Trigonal WGeO4 from first principles

WGeO4 was built from SnSiO4 (R-3m; itself made from SiO2 by substitution) by replacing Si by Ge, then replacing Sn by W.

We optimised the atoms and lattice with plane-wave r2SCAN in VASP, keeping the symmetry. For comparison we relaxed it with PBEsol (VASP) and the machine-learned potential PET-OMat-S.

Computing times, on virtual CPUs of a shared Intel Xeon server
Method | k-points | One run
r2SCAN (VASP) | 7×7×7 | 3.5 min on 12 CPUs
PBEsol (VASP) | 7×7×7 | 2.6 min on 8 CPUs
SCAN (VASP) | 7×7×7 | 43 min on 2 CPUs
PET-OMat-S | n/a | under 1 s on 1 CPU
One run is the wall time to compute the 12-atom cell from scratch, at fixed geometry with those k-points, plus any analysis of its bands, orbitals and charges, which differs between methods.

The cell's proportions changed by 30% as it relaxed. A machine-learned potential finds that this structure, once disturbed, distorts and gains at least 34 meV per atom. Spin-orbit coupling is left out of the properties listed below, though the crystal holds W.

data_WGeO4
_symmetry_space_group_name_H-M 'R-3m'
_symmetry_Int_Tables_number 166
_cell_length_a 6.788
_cell_length_b 6.788
_cell_length_c 24.973
_cell_angle_alpha 90
_cell_angle_beta 90
_cell_angle_gamma 120
loop_
_atom_site_label
_atom_site_fract_x
_atom_site_fract_y
_atom_site_fract_z
O1 0 0 0.5
O2 0.1915 0.3831 0.0683
O3 0 0 0
Ge1 0 0 0.07
W1 0 0 0.4244

At 0 K, PET-OMat-S finds almost no stiffness against one strain.

Band gap (eV): r2SCAN gives 2.51, PBEsol gives 2.12
Formation energy (eV/atom): r2SCAN gives −1.717, PBEsol gives −1.668
Volume per atom (Å³): r2SCAN gives 27.68, PBEsol gives 28.13, PET-OMat-S gives 30.21

In r2SCAN the gap is direct; the valence edge is mainly O p and Ge s; the conduction edge is mainly W d.